Relaxed structures: IrSF

In IrSF, a fraction x of the S atoms was replaced by Se. Every composition used one cell of 12 atoms with 4 of these sites, and the atoms and the lattice relaxed.

IrSF (R3m), relaxed in HSE06+D3 (VASP):
{"group": "R3m", "cell": {"a": 3.338, "c": 14.957}, "sites": [["F", "3a", 0, 0, 0.2535], ["Ir", "3a", 0, 0, 0.9984], ["S", "3a", 0, 0, 0.7417]]}

IrSF (R3m), relaxed in vdW-DF3-opt1 (Quantum ESPRESSO):
{"group": "R3m", "cell": {"a": 3.341, "c": 14.706}, "sites": [["F", "3a", 0, 0, 0.7503], ["Ir", "3a", 0, 0, 0.0003], ["S", "3a", 0, 0, 0.2558]]}

IrSF (R3m), relaxed in optB88-vdW (SIESTA):
{"group": "R3m", "cell": {"a": 3.362, "c": 14.472}, "sites": [["F", "3a", 0, 0, 0.2477], ["Ir", "3a", 0, 0, 0.9993], ["S", "3a", 0, 0, 0.7466]]}

Ir4SeS3F4 (R3m), relaxed in rVV10 (our DFT code):
{"group": "R3m", "cell": {"a": 6.871, "c": 14.761}, "sites": [["F", "3a", 0, 0, 0.745], ["F", "9b", 0.0013, 0.5007, 0.7512], ["Ir", "3a", 0, 0, 0.4994], ["Ir", "9b", 0.0048, 0.5024, 0.4986], ["S", "9b", 0.1676, 0.3351, 0.5756], ["Se", "3a", 0, 0, 0.2538]]}

Ir4SeS3F4 (R3m), relaxed in r2SCAN+D3(BJ) (our DFT code):
{"group": "R3m", "cell": {"a": 6.739, "c": 14.798}, "sites": [["F", "3a", 0, 0, 0.7475], ["F", "9b", 0.0006, 0.5003, 0.7529], ["Ir", "3a", 0, 0, 0.4989], ["Ir", "9b", 0.0044, 0.5022, 0.4982], ["S", "9b", 0.1675, 0.3349, 0.5743], ["Se", "3a", 0, 0, 0.2518]]}

Ir4SeS3F4 (R3m), relaxed in vdW-DF3-opt1 (Quantum ESPRESSO):
{"group": "R3m", "cell": {"a": 6.739, "c": 14.771}, "sites": [["F", "3a", 0, 0, 0.7454], ["F", "9b", 0.0007, 0.5004, 0.7513], ["Ir", "3a", 0, 0, 0.4995], ["Ir", "9b", 0.0047, 0.5023, 0.4987], ["S", "9b", 0.1674, 0.3349, 0.5755], ["Se", "3a", 0, 0, 0.2532]]}

Ir2SeSF2 (Pm), relaxed in HSE06+D3 (VASP):
{"group": "Pm", "cell": {"a": 5.4, "b": 3.39, "c": 5.882, "beta": 111.16}, "sites": [["F", "1a", 0.2468, 0, 0.749], ["F", "1b", 0.231, 0.5, 0.2435], ["Ir", "1a", 0.0086, 0, 0.9986], ["Ir", "1b", 0.0106, 0.5, 0.5077], ["S", "1b", 0.7868, 0.5, 0.7611], ["Se", "1a", 0.7547, 0, 0.2528]]}

Ir2SeSF2 (Pm), relaxed in rVV10 (our DFT code):
{"group": "Pm", "cell": {"a": 5.318, "b": 3.465, "c": 6.014, "beta": 112.0}, "sites": [["F", "1a", 0.2608, 0, 0.7524], ["F", "1b", 0.2416, 0.5, 0.2482], ["Ir", "1a", 0.0048, 0, 0.9965], ["Ir", "1b", 0.0075, 0.5, 0.5076], ["S", "1b", 0.779, 0.5, 0.7581], ["Se", "1a", 0.7448, 0, 0.25]]}

Ir2SeSF2 (Pm), relaxed in r2SCAN+D3(BJ) (our DFT code):
{"group": "Pm", "cell": {"a": 5.32, "b": 3.397, "c": 5.895, "beta": 111.56}, "sites": [["F", "1a", 0.2536, 0, 0.7508], ["F", "1b", 0.2368, 0.5, 0.2459], ["Ir", "1a", 0.006, 0, 0.9973], ["Ir", "1b", 0.0084, 0.5, 0.5076], ["S", "1b", 0.7829, 0.5, 0.7595], ["Se", "1a", 0.7507, 0, 0.2517]]}

Ir2SeSF2 (Pm), relaxed in vdW-DF3-opt1 (Quantum ESPRESSO):
{"group": "Pm", "cell": {"a": 5.305, "b": 3.397, "c": 5.897, "beta": 111.64}, "sites": [["F", "1a", 0.2598, 0, 0.753], ["F", "1b", 0.2414, 0.5, 0.2477], ["Ir", "1a", 0.0045, 0, 0.9964], ["Ir", "1b", 0.0071, 0.5, 0.5073], ["S", "1b", 0.7791, 0.5, 0.7581], ["Se", "1a", 0.7465, 0, 0.2501]]}

Ir2SeSF2 (Pm), relaxed in r2SCAN+rVV10 (our DFT code):
{"group": "Pm", "cell": {"a": 5.304, "b": 3.396, "c": 5.892, "beta": 111.6}, "sites": [["F", "1a", 0.2545, 0, 0.7511], ["F", "1b", 0.2375, 0.5, 0.2461], ["Ir", "1a", 0.0061, 0, 0.9973], ["Ir", "1b", 0.0087, 0.5, 0.5076], ["S", "1b", 0.7819, 0.5, 0.7592], ["Se", "1a", 0.7496, 0, 0.2515]]}

Ir2SeSF2 (Pm), relaxed in optB88-vdW (SIESTA):
{"group": "Pm", "cell": {"a": 5.26, "b": 3.422, "c": 5.933, "beta": 111.43}, "sites": [["F", "1a", 0.2646, 0, 0.7505], ["F", "1b", 0.2443, 0.5, 0.2481], ["Ir", "1a", 0.0062, 0, 0.9965], ["Ir", "1b", 0.0101, 0.5, 0.5091], ["S", "1b", 0.7755, 0.5, 0.7585], ["Se", "1a", 0.7377, 0, 0.2501]]}

Ir4Se3SF4 (R3m), relaxed in rVV10 (our DFT code):
{"group": "R3m", "cell": {"a": 7.009, "c": 14.787}, "sites": [["F", "3a", 0, 0, 0.2545], ["F", "9b", 0.1672, 0.3343, 0.5812], ["Ir", "3a", 0, 0, 0.9964], ["Ir", "9b", 0.1694, 0.3388, 0.3307], ["S", "3a", 0, 0, 0.7385], ["Se", "9b", 0.0015, 0.5008, 0.7498]]}

Ir4Se3SF4 (R3m), relaxed in r2SCAN+D3(BJ) (our DFT code):
{"group": "R3m", "cell": {"a": 6.865, "c": 14.849}, "sites": [["F", "3a", 0, 0, 0.7559], ["F", "9b", 0.1667, 0.3334, 0.0834], ["Ir", "3a", 0, 0, 0.4961], ["Ir", "9b", 0.1692, 0.3384, 0.8303], ["S", "3a", 0, 0, 0.2373], ["Se", "9b", 0.0014, 0.5007, 0.2479]]}

Ir4Se3SF4 (R3m), relaxed in vdW-DF3-opt1 (Quantum ESPRESSO):
{"group": "R3m", "cell": {"a": 6.869, "c": 14.779}, "sites": [["F", "3a", 0, 0, 0.2545], ["F", "9b", 0.1668, 0.3336, 0.5815], ["Ir", "3a", 0, 0, 0.9965], ["Ir", "9b", 0.1693, 0.3387, 0.3308], ["S", "3a", 0, 0, 0.7386], ["Se", "9b", 0.0014, 0.5007, 0.7493]]}

IrSeF (R3m), relaxed in HSE06+D3 (VASP):
{"group": "R3m", "cell": {"a": 3.457, "c": 15.09}, "sites": [["F", "3a", 0, 0, 0.2534], ["Ir", "3a", 0, 0, 0.9952], ["Se", "3a", 0, 0, 0.7449]]}

IrSeF (R3m), relaxed in rVV10 (our DFT code):
{"group": "R3m", "cell": {"a": 3.544, "c": 14.747}, "sites": [["F", "3a", 0, 0, 0.7506], ["Ir", "3a", 0, 0, 0.0038], ["Se", "3a", 0, 0, 0.2521]]}

IrSeF (R3m), relaxed in r2SCAN+D3(BJ) (our DFT code):
{"group": "R3m", "cell": {"a": 3.467, "c": 14.821}, "sites": [["F", "3a", 0, 0, 0.2514], ["Ir", "3a", 0, 0, 0.996], ["Se", "3a", 0, 0, 0.7462]]}

IrSeF (R3m), relaxed in vdW-DF3-opt1 (Quantum ESPRESSO):
{"group": "R3m", "cell": {"a": 3.471, "c": 14.727}, "sites": [["F", "3a", 0, 0, 0.7504], ["Ir", "3a", 0, 0, 0.0037], ["Se", "3a", 0, 0, 0.2524]]}

IrSeF (R3m), relaxed in r2SCAN+rVV10 (our DFT code):
{"group": "R3m", "cell": {"a": 3.466, "c": 14.774}, "sites": [["F", "3a", 0, 0, 0.2512], ["Ir", "3a", 0, 0, 0.9959], ["Se", "3a", 0, 0, 0.7465]]}

IrSeF (R3m), relaxed in optB88-vdW (SIESTA):
{"group": "R3m", "cell": {"a": 3.499, "c": 14.639}, "sites": [["F", "3a", 0, 0, 0.7513], ["Ir", "3a", 0, 0, 0.0049], ["Se", "3a", 0, 0, 0.2501]]}
